Relaxed structures: SnGe3S4

In SnGe3S4, every S atom was replaced by O, Se or Te. Each began in the structure of SnGe3S4, and the atoms and the lattice relaxed within its symmetry.

SnGe3Se4 (Pm), held on the lattice of SnGe3S4, relaxed in rev-vdW-DF2 (VASP):
{"group": "Pm", "cell": {"a": 4.309, "b": 3.765, "c": 10.78, "beta": 90.18}, "sites": [["Ge", "1a", 0.1108, 0, 0.3869], ["Ge", "1b", 0.6059, 0.5, 0.1245], ["Ge", "1b", 0.8881, 0.5, 0.6106], ["Se", "1a", 0.0059, 0, 0.147], ["Se", "1a", 0.4865, 0, 0.635], ["Se", "1b", 0.509, 0.5, 0.3566], ["Se", "1b", 0.9717, 0.5, 0.8458], ["Sn", "1a", 0.4221, 0, 0.8936]]}
